Computed properties of Au2ZnSiO4 (I-4)

This crystal was modelled from Ag2ZnSiO4 (I-4) by replacing Ag by Au.

We optimised the atoms and lattice with plane-wave r2SCAN in our DFT code, keeping the symmetry. For comparison we relaxed it with PBEsol (our DFT code), the machine-learned potential SevenNet-l3i5 and the hybrid HSEsol (our DFT code).

Computing times, on virtual CPUs of a shared AMD EPYC server
Method | k-points | One run
r2SCAN (our DFT code) | 10×10×10 | 1.9 min on 1 CPU
PBEsol (our DFT code) | 10×10×10 | 66 s on 1 CPU
r2SCAN+D3(BJ) (VASP) | 10×10×10 | not given
MGGAC (VASP) | 10×10×10 | not given
HSE06 (our DFT code) | 10×10×10 | 77 s on 12 CPUs
HSEsol (our DFT code) | 10×10×10 | 73 s on 12 CPUs
SevenNet-l3i5 | n/a | under 1 s on 1 CPU
One run is the wall time to compute the 8-atom cell from scratch, at fixed geometry with those k-points, plus any analysis of its bands, orbitals and charges, which differs between methods.

A machine-learned potential finds that this structure, once disturbed, distorts and gains at least 100 meV per atom. HSEsol is HSE06's screened hybrid on PBEsol in place of PBE. The density of states is a broadened average over interpolated bands, and can be 20% or more from the value at the Fermi level itself.

The crystal is tetragonal, I-4 (No. 82), with a = 5.000 Å, c = 8.412 Å. Its sites are O 8g (0.146, 0.275, 0.362); Si 2c (0, 1/2, 1/4); Zn 2b (0, 0, 1/2); Au 2a (0, 0, 0), 2d (1/2, 0, 1/4).

Formation energy (eV/atom): r2SCAN gives −1.238, PBEsol gives −1.094, SevenNet-l3i5 gives −1.120
Volume per atom (Å³): r2SCAN gives 13.15, PBEsol gives 12.96, SevenNet-l3i5 gives 13.88, HSEsol gives 12.80
Density of states at E_F (states/eV per atom): r2SCAN gives 0.39, PBEsol gives 0.43
Highest phonon at Γ (cm⁻¹): r2SCAN gives 877, PBEsol gives 850, SevenNet-l3i5 gives 829

It has no band gap in r2SCAN, and the states at the Fermi level are mainly Au d and O p.

At 0 K, r2SCAN finds it unstable, with imaginary vibration at the zone centre (down to 117i cm⁻¹).